Magnetic moments of TiNiGe (Pnma)

The starting structure is Materials Project mp-16356.

VASP relaxed the atoms and the lattice in PBE, with PBE PAW potentials (Ti_pv, Ni_pv, Ge_d), a 520 eV cutoff, Gaussian smearing of 0.1 eV and 4×7×4 k-points along the computed cell's own vectors. The spins are collinear and spin–orbit coupling is left out, so no moment has an orbital part. An atom's moment is the part within a sphere round it, so the atoms' moments needn't add up to the cell's.

Computing times, on virtual CPUs of a shared Intel Xeon server
Method | k-points | Work | Runs | Total CPU time
PBE (VASP) | 4×7×4 | 1 cell of 12 atoms, relaxed | 6 | 3.9 h
A total includes any relaxation, mostly from another method's geometry, and further runs for band edges, spin states, other properties or references, whose cells and meshes can differ.

The PBE formation energy is against the pure elements, each relaxed by the same method, and has no fitted corrections. In a test on known compounds, such values lay typically 0.05 eV per atom from measured enthalpies, and over 0.18 in one case of ten. It doesn't show whether the crystal is stable against other compounds.

The crystal is orthorhombic (Pnma). Its 12-atom cell in extended XYZ format, in Å:
12
Lattice="6.2495 0 0 0 3.7508 0 0 0 7.1582" pbc="T T T"
Ti 2.963 2.813 2.242
Ti 3.287 0.938 4.917
Ti 0.162 0.938 5.821
Ti 6.088 2.813 1.337
Ni 5.382 2.813 4.004
Ni 2.257 2.813 6.733
Ni 0.867 0.938 3.154
Ni 3.992 0.938 0.425
Ge 1.521 2.813 4.448
Ge 4.728 0.938 2.71
Ge 4.646 2.813 6.289
Ge 1.603 0.938 0.869

Spin moments in μB, in the same order of atoms:
PBE: 0.00 0.00 0.00 0.00 0.00 0.00 0.00 0.00 0.00 0.00 0.00 0.00

Property | Method and value
Net spin moment of the 12-atom cell | PBE gives 0.00 μB
Formation energy | PBE gives −0.673 eV/atom
Volume | PBE gives 13.98 Å³ per atom

In PBE the state given has no atom with a moment of 0.1 μB or more, and no gap or one of under 0.1 eV. Its spins started with sizes of 1.5 μB on Ni. The crystal was first relaxed from a start with parallel spins, and two other patterns of signs were then tried at that geometry. Both ended with much the same moments as the first. An order that wasn't tried may lie lower. The relaxation kept the symmetry of the atoms and their starting spins. Any distortions of under 0.02 Å were then averaged out.

The measured lattice constant b is 3.747 Å (quoted by Wu et al., 2019), while PBE gives 3.751 Å. The measured lattice constant a is 6.244 Å (quoted by Wu et al., 2019), while PBE gives 6.250 Å. The measured lattice constant c is 7.147 Å (quoted by Wu et al., 2019), while PBE gives 7.158 Å.